K2SrLa3Ca6 (I4mm)

K2SrLa3Ca6 was modelled from BaSr2Ca3 (P4/mmm) by replacing 75% of the Sr by La in an ordered pattern, then replacing Ba by K.

Method
r2SCAN: meta-GGA DFT, gave the structure
HSE06: hybrid DFT, relaxed for itself
PBEsol: plane-wave DFT, relaxed for itself

Computing times, on virtual CPUs of a shared AMD EPYC server
Method | k-points | One run
r2SCAN | 5×5×5 | 3 min on 1 CPU
PBEsol | 5×5×5 | 1.7 min on 1 CPU
HSE06 | 5×5×5 | 2.1 min on 16 CPUs
HISS | 5×5×5 | 2.2 min on 12 CPUs
One run is the wall time to compute the 12-atom cell from scratch, at fixed geometry with those k-points, plus any analysis of its bands, orbitals and charges, which differs between methods.

HSE06 tends to make a metal's bands too wide and its moments too large, so a GGA is often nearer to measurement. The density of states is a broadened average over interpolated bands, and can be 20% or more from the value at the Fermi level itself.

Structure
The crystal is tetragonal, I4mm (No. 107), with a = 6.031 Å, c = 31.284 Å. Its sites are Ca 4b (0, 1/2, 0.2456), 4b (0, 1/2, 0.1045), 4b (0, 1/2, 0.3996); La 2a (0, 0, 0.1809), 2a (0, 0, 0.6811), 2a (0, 0, 0.3143); Sr 2a (0, 0, 0.8189); K 2a (0, 0, 0.0032), 2a (0, 0, 0.5022).

Properties
Formation energy (eV/atom): r2SCAN gives 0.136, HSE06 gives 0.121, PBEsol gives 0.149
Volume per atom (Å³): r2SCAN gives 47.42, HSE06 gives 48.22, PBEsol gives 44.15
Bulk modulus (GPa): PBEsol gives 13
Density of states within 0.4 eV of E_F (states/eV per atom): r2SCAN gives 1.26, HSE06 gives 1.01, PBEsol gives 1.38
Shear modulus (GPa): PBEsol gives 7
Debye temperature from elasticity (K): PBEsol gives 159

It has no band gap in r2SCAN. It has none in HSE06 or HISS either. The machine-learned potential MACE-MPA-0 has no result, as it relaxes the crystal to another structure.

Stability
At 0 K, r2SCAN finds no imaginary vibration at the zone centre. In r2SCAN it is unstable against its elements.